Relaxed structures: Sn4Si4C5Ge3

Hydrostatic pressure was applied to Sn4Si4C5Ge3. The atoms and the lattice relaxed at each pressure.

Sn4Si4C5Ge3 (P3m1), at 1.5 GPa, relaxed in r2SCAN+rVV10 (VASP):
{"group": "P3m1", "cell": {"a": 3.414, "c": 26.606}, "sites": [["C", "1b", "1/3", "2/3", 0.9346], ["C", "1c", "2/3", "1/3", 0.0463], ["C", "1c", "2/3", "1/3", 0.382], ["C", "1c", "2/3", "1/3", 0.6033], ["C", "1c", "2/3", "1/3", 0.8428], ["Ge", "1b", "1/3", "2/3", 0.1801], ["Ge", "1b", "1/3", "2/3", 0.4891], ["Ge", "1b", "1/3", "2/3", 0.731], ["Si", "1b", "1/3", "2/3", 0.3977], ["Si", "1b", "1/3", "2/3", 0.8659], ["Si", "1c", "2/3", "1/3", 0.5336], ["Si", "1c", "2/3", "1/3", 0.7723], ["Sn", "1b", "1/3", "2/3", 0.0786], ["Sn", "1b", "1/3", "2/3", 0.634], ["Sn", "1c", "2/3", "1/3", 0.2923], ["Sn", "1c", "2/3", "1/3", 0.9664]]}
